Crystal record: K2AlRhSeS3 (Cm)

K2AlRhSeS3 was built from KRhSe2 (P-3m1) by replacing 75% of the Se by S in an ordered pattern, then making a 1 + 1 superlattice of Rh and Al (001) planes (on the ordered crystal's own axes).

Method
We optimised the atoms and lattice with plane-wave HSE06 in our DFT code, keeping the symmetry. For comparison we relaxed it with r2SCAN (our DFT code) and the machine-learned potential PET-OMAD-S+D3(BJ).

Computing times, on virtual CPUs of a shared AMD EPYC server
Method | k-points | One run
HSE06 (our DFT code) | 7×5×7 | 77 s on 4 CPUs
HSE06 (VASP) | 4×3×4 | not given
r2SCAN (our DFT code) | 7×5×7 | 2 min on 1 CPU
r2SCAN+rVV10 (VASP) | 7×5×7 | not given
TASK (VASP) | 7×5×7 | not given
HSEsol (VASP) | 4×3×4 | not given
PET-OMAD-S+D3(BJ) | n/a | under 1 s on 1 CPU
PBEsol+DMFT (w2dynamics) | 10×6×10 | not given
One run is the wall time to compute the 8-atom cell from scratch, at fixed geometry with those k-points, plus any analysis of its bands, orbitals and charges, which differs between methods. Semilocal runs correct the energies, forces and stresses of HSE06 (VASP) for a coarse k-mesh, and a single run's time leaves them out. DMFT's k-points and times are for primitive cells, which can have fewer atoms, and one run covers its bands and all the iterations of its loop.

The formation energy's elemental references include the S8 molecule.

Structure
Monoclinic, Cm (No. 8), with a = 15.766 Å, b = 3.670 Å, c = 6.313 Å, β = 113.4°
K 2a (0.0024, 0, 0.008), 2a (0.5033, 0, 0.495)
Se 2a (0.8369, 0, 0.498)
S 2a (0.3360, 0, 0.008), 2a (0.1624, 0, 0.492), 2a (0.6635, 0, 0.999)
Al 2a (0.7480, 0, 0.757)
Rh 2a (0.2474, 0, 0.244)

Stability
At 0 K, PBEsol in our DFT code finds no imaginary vibration at the zone centre.

Properties
Property | HSE06 | r2SCAN | PET-OMAD-S+D3(BJ)
Band gap (eV) | 2.36 | 1.57 | n/a
Formation energy (eV/atom) | −1.113 | −1.139 | −1.093
Volume per atom (Å³) | 20.96 | 21.07 | 19.78
Bulk modulus (GPa) | n/a | n/a | 66
Harmonic-mean electron mass (m_e) | 0.522 | 0.548 | n/a
Shear modulus (GPa) | n/a | n/a | 39

In HSE06 the gap is indirect; the valence edge is mainly S p and Se p. Dynamical mean-field theory (PBEsol+DMFT in w2dynamics; U = 4.5 eV and J = 0.67 eV on Rh d; a static U of 3 eV on S p and 3 eV on Se p) describes the paramagnet at 600 K. Such results depend on U and J, and a gap is typically 0.6 eV off. The paramagnet is an insulator, whose states are 37% Rh d just below the gap and 43% just above. It has a gap of about 1.5 eV and no large unscreened d moment.